Relaxed structures: Ca7Bi3O2

In Ca7Bi3O2, every Bi atom was replaced by As or Sb. Each began in the structure of Ca7Bi3O2, and the atoms and the lattice relaxed within its symmetry.

Ca7Bi3O2 (I4/mmm), relaxed in LDA (VASP):
{"group": "I4/mmm", "cell": {"a": 4.667, "c": 25.856}, "sites": [["Bi", "2b", 0, 0, 0.5], ["Bi", "4e", 0, 0, 0.3191], ["Ca", "2a", 0, 0, 0], ["Ca", "4e", 0, 0, 0.1966], ["Ca", "8g", 0, 0.5, 0.0939], ["O", "4e", 0, 0, 0.0902]]}

Ca7Bi3O2 (I4/mmm), relaxed in MS-PBEl (VASP):
{"group": "I4/mmm", "cell": {"a": 4.792, "c": 27.589}, "sites": [["Bi", "2b", 0, 0, 0.5], ["Bi", "4e", 0, 0, 0.3208], ["Ca", "2a", 0, 0, 0], ["Ca", "4e", 0, 0, 0.2014], ["Ca", "8g", 0, 0.5, 0.0936], ["O", "4e", 0, 0, 0.0863]]}

Ca7Bi3O2 (I4/mmm), relaxed in HISS (our DFT code):
{"group": "I4/mmm", "cell": {"a": 4.721, "c": 27.355}, "sites": [["Bi", "2b", 0, 0, 0.5], ["Bi", "4e", 0, 0, 0.321], ["Ca", "2a", 0, 0, 0], ["Ca", "4e", 0, 0, 0.2017], ["Ca", "8g", 0, 0.5, 0.0931], ["O", "4e", 0, 0, 0.0855]]}

Ca7As3O2 (I4/mmm), relaxed in PBEsol (our DFT code):
{"group": "I4/mmm", "cell": {"a": 4.568, "c": 24.42}, "sites": [["As", "2b", 0, 0, 0.5], ["As", "4e", 0, 0, 0.322], ["Ca", "2a", 0, 0, 0], ["Ca", "4e", 0, 0, 0.203], ["Ca", "8g", 0, 0.5, 0.0975], ["O", "4e", 0, 0, 0.0951]]}

Ca7As3O2 (I4/mmm), relaxed in MS-PBEl (VASP):
{"group": "I4/mmm", "cell": {"a": 4.674, "c": 25.015}, "sites": [["As", "2b", 0, 0, 0.5], ["As", "4e", 0, 0, 0.3225], ["Ca", "2a", 0, 0, 0], ["Ca", "4e", 0, 0, 0.2038], ["Ca", "8g", 0, 0.5, 0.0975], ["O", "4e", 0, 0, 0.0944]]}

Ca7As3O2 (I4/mmm), relaxed in HISS (our DFT code):
{"group": "I4/mmm", "cell": {"a": 4.609, "c": 24.649}, "sites": [["As", "2b", 0, 0, 0.5], ["As", "4e", 0, 0, 0.3223], ["Ca", "2a", 0, 0, 0], ["Ca", "4e", 0, 0, 0.2035], ["Ca", "8g", 0, 0.5, 0.0974], ["O", "4e", 0, 0, 0.0944]]}

Ca7As3O2 (I4/mmm), relaxed in LDA (CP2K):
{"group": "I4/mmm", "cell": {"a": 4.534, "c": 24.182}, "sites": [["As", "2b", 0, 0, 0.5], ["As", "4e", 0, 0, 0.3219], ["Ca", "2a", 0, 0, 0], ["Ca", "4e", 0, 0, 0.2027], ["Ca", "8g", 0, 0.5, 0.0974], ["O", "4e", 0, 0, 0.0957]]}

Ca7Sb3O2 (I4/mmm), relaxed in PBEsol (our DFT code):
{"group": "I4/mmm", "cell": {"a": 4.661, "c": 26.007}, "sites": [["Ca", "2a", 0, 0, 0], ["Ca", "4e", 0, 0, 0.1997], ["Ca", "8g", 0, 0.5, 0.0944], ["O", "4e", 0, 0, 0.0896], ["Sb", "2b", 0, 0, 0.5], ["Sb", "4e", 0, 0, 0.3205]]}

Ca7Sb3O2 (I4/mmm), relaxed in LDA (VASP):
{"group": "I4/mmm", "cell": {"a": 4.619, "c": 25.418}, "sites": [["Ca", "2a", 0, 0, 0], ["Ca", "4e", 0, 0, 0.1978], ["Ca", "8g", 0, 0.5, 0.0944], ["O", "4e", 0, 0, 0.0912], ["Sb", "2b", 0, 0, 0.5], ["Sb", "4e", 0, 0, 0.32]]}

Ca7Sb3O2 (I4/mmm), relaxed in MS-PBEl (VASP):
{"group": "I4/mmm", "cell": {"a": 4.757, "c": 26.832}, "sites": [["Ca", "2a", 0, 0, 0], ["Ca", "4e", 0, 0, 0.2013], ["Ca", "8g", 0, 0.5, 0.0944], ["O", "4e", 0, 0, 0.0885], ["Sb", "2b", 0, 0, 0.5], ["Sb", "4e", 0, 0, 0.3209]]}

Ca7Sb3O2 (I4/mmm), relaxed in HSE06 (our DFT code):
{"group": "I4/mmm", "cell": {"a": 4.694, "c": 26.558}, "sites": [["Ca", "2a", 0, 0, 0], ["Ca", "4e", 0, 0, 0.2009], ["Ca", "8g", 0, 0.5, 0.094], ["O", "4e", 0, 0, 0.088], ["Sb", "2b", 0, 0, 0.5], ["Sb", "4e", 0, 0, 0.3209]]}

Ca7Sb3O2 (I4/mmm), relaxed in HISS (our DFT code):
{"group": "I4/mmm", "cell": {"a": 4.691, "c": 26.522}, "sites": [["Ca", "2a", 0, 0, 0], ["Ca", "4e", 0, 0, 0.2007], ["Ca", "8g", 0, 0.5, 0.0938], ["O", "4e", 0, 0, 0.0881], ["Sb", "2b", 0, 0, 0.5], ["Sb", "4e", 0, 0, 0.321]]}

Ca7Sb3O2 (I4/mmm), held on the lattice of Ca7Bi3O2, relaxed in r2SCAN (our DFT code):
{"group": "I4/mmm", "cell": {"a": 4.732, "c": 27.002}, "sites": [["Ca", "2a", 0, 0, 0], ["Ca", "4e", 0, 0, 0.2016], ["Ca", "8g", 0, 0.5, 0.0937], ["O", "4e", 0, 0, 0.0869], ["Sb", "2b", 0, 0, 0.5], ["Sb", "4e", 0, 0, 0.3215]]}

Ca7Sb3O2 (I4/mmm), held on the lattice of Ca7Bi3O2, relaxed in PBEsol (our DFT code):
{"group": "I4/mmm", "cell": {"a": 4.7, "c": 26.681}, "sites": [["Ca", "2a", 0, 0, 0], ["Ca", "4e", 0, 0, 0.2013], ["Ca", "8g", 0, 0.5, 0.094], ["O", "4e", 0, 0, 0.0874], ["Sb", "2b", 0, 0, 0.5], ["Sb", "4e", 0, 0, 0.3214]]}

Ca7Sb3O2 (I4/mmm), held on the lattice of Ca7Bi3O2, relaxed in MS-PBEl (VASP):
{"group": "I4/mmm", "cell": {"a": 4.793, "c": 27.58}, "sites": [["Ca", "2a", 0, 0, 0], ["Ca", "4e", 0, 0, 0.2031], ["Ca", "8g", 0, 0.5, 0.0938], ["O", "4e", 0, 0, 0.086], ["Sb", "2b", 0, 0, 0.5], ["Sb", "4e", 0, 0, 0.3219]]}

Ca7Sb3O2 (I4/mmm), held on the lattice of Ca7Bi3O2, relaxed in HISS (our DFT code):
{"group": "I4/mmm", "cell": {"a": 4.722, "c": 27.346}, "sites": [["Ca", "2a", 0, 0, 0], ["Ca", "4e", 0, 0, 0.2027], ["Ca", "8g", 0, 0.5, 0.0933], ["O", "4e", 0, 0, 0.0855], ["Sb", "2b", 0, 0, 0.5], ["Sb", "4e", 0, 0, 0.3219]]}

Ca7Sb3O2 (I4/mmm), held on the lattice of Ca7Bi3O2, relaxed in LDA (CP2K):
{"group": "I4/mmm", "cell": {"a": 4.674, "c": 25.912}, "sites": [["Ca", "2a", 0, 0, 0], ["Ca", "4e", 0, 0, 0.1996], ["Ca", "8g", 0, 0.5, 0.0947], ["O", "4e", 0, 0, 0.0901], ["Sb", "2b", 0, 0, 0.5], ["Sb", "4e", 0, 0, 0.3208]]}
